Relaxed structures: W3GeSi5

In W3GeSi5, every Ge atom was replaced by Ti, Zr or Ta. Each began in the structure of W3GeSi5, and the atoms and the lattice relaxed within its symmetry.

W3GeSi5 (Cm), relaxed in r2SCAN (VASP):
{"group": "Cm", "cell": {"a": 8.501, "b": 3.231, "c": 9.705, "beta": 112.34}, "sites": [["Ge", "2a", 0.3335, 0, 0.1106], ["Si", "2a", 0.1627, 0.5, 0.8833], ["Si", "2a", 0.1644, 0.5, 0.2255], ["Si", "2a", 0.1659, 0.5, 0.5557], ["Si", "2a", 0.3352, 0, 0.7779], ["Si", "2a", 0.3358, 0, 0.4466], ["W", "2a", 0.0001, 0, 0.6662], ["W", "2a", 0.0027, 0, 0.3374], ["W", "2a", 0.4998, 0.5, 0.9969]]}

W3GeSi5 (Cm), relaxed in rev-vdW-DF2 (VASP):
{"group": "Cm", "cell": {"a": 8.562, "b": 3.242, "c": 9.737, "beta": 112.25}, "sites": [["Ge", "2a", 0.3334, 0, 0.1105], ["Si", "2a", 0.1625, 0.5, 0.883], ["Si", "2a", 0.1643, 0.5, 0.2257], ["Si", "2a", 0.1661, 0.5, 0.5558], ["Si", "2a", 0.3351, 0, 0.7778], ["Si", "2a", 0.3357, 0, 0.4466], ["W", "2a", 0.003, 0, 0.3379], ["W", "2a", 0.4999, 0.5, 0.9966], ["W", "2a", 0.5, 0.5, 0.6661]]}

W3TiSi5 (Cm), relaxed in PBEsol (GPAW):
{"group": "Cm", "cell": {"a": 8.64, "b": 3.237, "c": 9.602, "beta": 111.48}, "sites": [["Si", "2a", 0.1592, 0.5, 0.2181], ["Si", "2a", 0.1611, 0.5, 0.8865], ["Si", "2a", 0.1694, 0.5, 0.5572], ["Si", "2a", 0.3323, 0, 0.7778], ["Si", "2a", 0.3384, 0, 0.444], ["Ti", "2a", 0.3312, 0, 0.1149], ["W", "2a", 0.012, 0, 0.3404], ["W", "2a", 0.4974, 0.5, 0.9966], ["W", "2a", 0.499, 0.5, 0.6646]]}

W3TiSi5 (Cm), relaxed in rev-vdW-DF2 (VASP):
{"group": "Cm", "cell": {"a": 8.67, "b": 3.253, "c": 9.665, "beta": 111.57}, "sites": [["Si", "2a", 0.1593, 0.5, 0.218], ["Si", "2a", 0.1611, 0.5, 0.8866], ["Si", "2a", 0.1688, 0.5, 0.5571], ["Si", "2a", 0.3327, 0, 0.7777], ["Si", "2a", 0.3386, 0, 0.4442], ["Ti", "2a", 0.3315, 0, 0.1149], ["W", "2a", 0.0116, 0, 0.3401], ["W", "2a", 0.4974, 0.5, 0.9967], ["W", "2a", 0.4991, 0.5, 0.6647]]}

W3ZrSi5 (Cm), relaxed in PBEsol (GPAW):
{"group": "Cm", "cell": {"a": 8.99, "b": 3.296, "c": 9.351, "beta": 105.82}, "sites": [["Si", "2a", 0.1092, 0.5, 0.177], ["Si", "2a", 0.157, 0.5, 0.9004], ["Si", "2a", 0.1911, 0.5, 0.5603], ["Si", "2a", 0.3312, 0, 0.7722], ["Si", "2a", 0.3652, 0, 0.4471], ["W", "2a", 0.0084, 0, 0.6603], ["W", "2a", 0.0562, 0, 0.3576], ["W", "2a", 0.4684, 0.5, 0.9755], ["Zr", "2a", 0.3133, 0, 0.1495]]}

W3ZrSi5 (Cm), relaxed in rev-vdW-DF2 (VASP):
{"group": "Cm", "cell": {"a": 9.034, "b": 3.312, "c": 9.412, "beta": 105.84}, "sites": [["Si", "2a", 0.1083, 0.5, 0.1769], ["Si", "2a", 0.1568, 0.5, 0.9008], ["Si", "2a", 0.191, 0.5, 0.5604], ["Si", "2a", 0.3319, 0, 0.772], ["Si", "2a", 0.3659, 0, 0.4472], ["W", "2a", 0.0083, 0, 0.6597], ["W", "2a", 0.0567, 0, 0.3579], ["W", "2a", 0.4681, 0.5, 0.9751], ["Zr", "2a", 0.3129, 0, 0.1502]]}

W3TaSi5 (Cm), relaxed in PBEsol (GPAW):
{"group": "Cm", "cell": {"a": 8.833, "b": 3.263, "c": 9.324, "beta": 105.88}, "sites": [["Si", "2a", 0.1134, 0.5, 0.173], ["Si", "2a", 0.1569, 0.5, 0.9014], ["Si", "2a", 0.1907, 0.5, 0.5583], ["Si", "2a", 0.3289, 0, 0.7718], ["Si", "2a", 0.3663, 0, 0.4468], ["Ta", "2a", 0.317, 0, 0.158], ["W", "2a", 0.0084, 0, 0.6609], ["W", "2a", 0.0541, 0, 0.3496], ["W", "2a", 0.4643, 0.5, 0.9802]]}

W3TaSi5 (Cm), relaxed in rev-vdW-DF2 (VASP):
{"group": "Cm", "cell": {"a": 8.867, "b": 3.28, "c": 9.373, "beta": 105.88}, "sites": [["Si", "2a", 0.1132, 0.5, 0.1729], ["Si", "2a", 0.1567, 0.5, 0.9016], ["Si", "2a", 0.1905, 0.5, 0.5583], ["Si", "2a", 0.3293, 0, 0.7716], ["Si", "2a", 0.3667, 0, 0.4467], ["Ta", "2a", 0.3171, 0, 0.1587], ["W", "2a", 0.0082, 0, 0.6605], ["W", "2a", 0.0543, 0, 0.3496], ["W", "2a", 0.464, 0.5, 0.98]]}
